Relaxed structures: Cu2IrGa

Hydrostatic pressure was applied to Cu2IrGa. The atoms and the lattice relaxed at each pressure.

Cu2IrGa (Fm-3m), at 5 GPa, relaxed in PBEsol (GPAW):
{"group": "Fm-3m", "cell": {"a": 5.857}, "sites": [["Cu", "8c", 0.25, 0.25, 0.25], ["Ga", "4b", 0, 0, 0.5], ["Ir", "4a", 0, 0, 0]]}

Cu2IrGa (Fm-3m), at 10 GPa, relaxed in PBEsol (GPAW):
{"group": "Fm-3m", "cell": {"a": 5.816}, "sites": [["Cu", "8c", 0.25, 0.25, 0.25], ["Ga", "4b", 0, 0, 0.5], ["Ir", "4a", 0, 0, 0]]}

Cu2IrGa (Fm-3m), at 15 GPa, relaxed in PBEsol (GPAW):
{"group": "Fm-3m", "cell": {"a": 5.779}, "sites": [["Cu", "8c", 0.25, 0.25, 0.25], ["Ga", "4b", 0, 0, 0.5], ["Ir", "4a", 0, 0, 0]]}

Cu2IrGa (Fm-3m), at 20 GPa, relaxed in PBEsol (GPAW):
{"group": "Fm-3m", "cell": {"a": 5.745}, "sites": [["Cu", "8c", 0.25, 0.25, 0.25], ["Ga", "4b", 0, 0, 0.5], ["Ir", "4a", 0, 0, 0]]}
